Crystal record: La2Zn5In3 (P-4m2)

La2Zn5In3 was modelled from La2Zn5Ga3 (P-4m2) by replacing Ga by In.

r2SCAN: meta-GGA DFT, gave the structure
PBEsol: plane-wave DFT, relaxed for itself
PET-OMat-S: machine-learned potential, relaxed for itself

Computing times, on virtual CPUs of a shared AMD EPYC server
Method | k-points | One run
r2SCAN | 7×7×3 | 57 s on 1 CPU
PBEsol | 7×7×3 | 27 s on 1 CPU
r2SCAN+SOC | 7×7×3 | 55 s on 2 CPUs
PET-OMat-S | n/a | under 1 s on 1 CPU
One run is the wall time to compute the 10-atom cell from scratch, at fixed geometry with those k-points, plus any analysis of its bands, orbitals and charges, which differs between methods.

r2SCAN: This metal's shear constants change too much with the k-mesh or smearing to give. The density of states is a broadened average over interpolated bands, and can be 20% or more from the value at the Fermi level itself.

data_La2Zn5In3
_symmetry_space_group_name_H-M 'P-4m2'
_symmetry_Int_Tables_number 115
_cell_length_a 4.482
_cell_length_b 4.482
_cell_length_c 11.007
_cell_angle_alpha 90
_cell_angle_beta 90
_cell_angle_gamma 90
loop_
_atom_site_label
_atom_site_fract_x
_atom_site_fract_y
_atom_site_fract_z
Zn1 0 0 0
Zn2 0.5 0.5 0
Zn3 0.5 0.5 0.5
Zn4 0.5 0 0.1064
In1 0 0 0.5
In2 0.5 0 0.342
La1 0 0.5 0.2242

Formation energy (eV/atom): r2SCAN gives −0.420, PBEsol gives −0.348, PET-OMat-S gives −0.346
Volume per atom (Å³): r2SCAN gives 22.11, PBEsol gives 21.44, PET-OMat-S gives 22.71
Bulk modulus (GPa): r2SCAN gives 68, PBEsol gives 71, PET-OMat-S gives 59
Density of states at E_F (states/eV per atom): r2SCAN gives 0.32, PBEsol gives 0.34
Shear modulus (GPa): PBEsol gives 28, PET-OMat-S gives 23

It has no band gap in r2SCAN. With 10×10×4 k-points in place of 7×7×3, r2SCAN gives a density of states at E_F of 0.38 states/eV per atom.

At 0 K, PBEsol finds no imaginary vibration at the zone centre.